Cd4ZnSe4S (P1)

Cd4ZnSe4S was derived from Cd4ZnS5 (I-4; itself made from CdS by substitution) by replacing 80% of the S by Se in an ordered pattern.

VASP relaxed the cell in HSE06, with PBE PAW potentials (S, Zn, Se, Cd), a 450 eV cutoff, Gaussian smearing of 0.02 eV, 25% exact exchange screened at 0.2 1/Å, and energies, forces and stresses corrected to twice the k-points along each axis by r2SCAN's change. A copy was also relaxed with r2SCAN (VASP) and the machine-learned potential PET-OMat-S.

Computing times, on virtual CPUs of a shared AMD EPYC server
Method | k-points | One run
HSE06 (VASP) | 3×3×3 | not given
r2SCAN (VASP) | 5×5×5 | not given
GLLB-SC (GPAW) | 5×5×5 | 1.7 min on 6 CPUs
B1WC (VASP) | 3×3×3 | not given
PET-OMat-S | n/a | under 1 s on 1 CPU
One run is the wall time to compute the 10-atom cell from scratch, at fixed geometry with those k-points, plus any analysis of its bands, orbitals and charges, which differs between methods. Semilocal runs correct the energies, forces and stresses of HSE06 (VASP) for a coarse k-mesh, and a single run's time leaves them out.

The formation energy's elemental references include the S8 molecule. The HSE06 k-mesh is coarse, which can put its gap about 0.05 eV off.

The crystal is triclinic (P1). Its primitive cell in POSCAR format:
Cd4ZnSe4S
1.0
-4.7506 4.7507 3.008
4.7521 -4.7414 2.9957
4.7345 4.7254 -2.9933
Se S Zn Cd
4 1 1 4
Direct
0.3925 0.1751 0.6007
0.9977 0 0.9974
0.8259 0.4204 0.2148
0.5769 0.7948 0.4043
0.2057 0.6088 0.7841
0.2467 0.7437 0.5097
0.8633 0.5512 0.8949
0.6352 0.943 0.0941
0.4544 0.3509 0.3051
0.0516 0.1622 0.6949

Property | Method and value
Band gap (eV) | HSE06 gives 1.72, r2SCAN gives 1.22
Formation energy (eV/atom) | HSE06 gives −0.772, r2SCAN gives −0.778, PET-OMat-S gives −0.644
Volume per atom (Å³) | HSE06 gives 26.99, r2SCAN gives 26.81, PET-OMat-S gives 27.73
Bulk modulus (GPa) | PET-OMat-S gives 48

In HSE06 the gap is direct; the valence edge is mainly Se p; the conduction edge is mainly Cd s and Se s. PBEsol in the program VASP disagrees on the band gap, giving 0.67 eV. Local-orbital PBEsol+D3(BJ) in the program SIESTA disagrees on the band gap, giving 0.76 eV.

At 0 K, PET-OMat-S finds no imaginary vibration in a supercell of 80 atoms.